Relaxed structures: Si2CSn

Hydrostatic pressure was applied to Si2CSn. The atoms and the lattice relaxed at each pressure.

Si2CSn (Pmm2), at 3 GPa, relaxed in PBE:
{"group": "Pmm2", "cell": {"a": 3.213, "b": 3.924, "c": 5.458}, "sites": [["C", "1c", 0.5, 0, 0.2736], ["Si", "1a", 0, 0, 0.4599], ["Si", "1b", 0, 0.5, 0.6922], ["Sn", "1d", 0.5, 0.5, 0.0743]]}

Si2CSn (Pmm2), at 6 GPa, relaxed in PBE:
{"group": "Pmm2", "cell": {"a": 3.181, "b": 3.901, "c": 5.403}, "sites": [["C", "1c", 0.5, 0, 0.2723], ["Si", "1a", 0, 0, 0.4607], ["Si", "1b", 0, 0.5, 0.692], ["Sn", "1d", 0.5, 0.5, 0.075]]}

Si2CSn (Pmm2), at 9 GPa, relaxed in PBE:
{"group": "Pmm2", "cell": {"a": 3.152, "b": 3.883, "c": 5.351}, "sites": [["C", "1c", 0.5, 0, 0.271], ["Si", "1a", 0, 0, 0.4615], ["Si", "1b", 0, 0.5, 0.6916], ["Sn", "1d", 0.5, 0.5, 0.0759]]}

Si2CSn (Pmm2), at 12 GPa, relaxed in PBE:
{"group": "Pmm2", "cell": {"a": 3.126, "b": 3.867, "c": 5.301}, "sites": [["C", "1c", 0.5, 0, 0.2698], ["Si", "1a", 0, 0, 0.4622], ["Si", "1b", 0, 0.5, 0.6913], ["Sn", "1d", 0.5, 0.5, 0.0766]]}
